Relaxed structures: GeTiO3

In GeTiO3, a fraction x of the Ge atoms was replaced by Mg. Every composition used one cell of 10 atoms with 2 of these sites, and the atoms and the lattice relaxed.

MgTiO3 (R-3), relaxed in rev-vdW-DF2 (VASP):
{"group": "R-3", "cell": {"a": 5.072, "c": 13.914}, "sites": [["Mg", "6c", 0, 0, 0.3548], ["O", "18f", 0.018, 0.6465, 0.4198], ["Ti", "6c", 0, 0, 0.144]]}
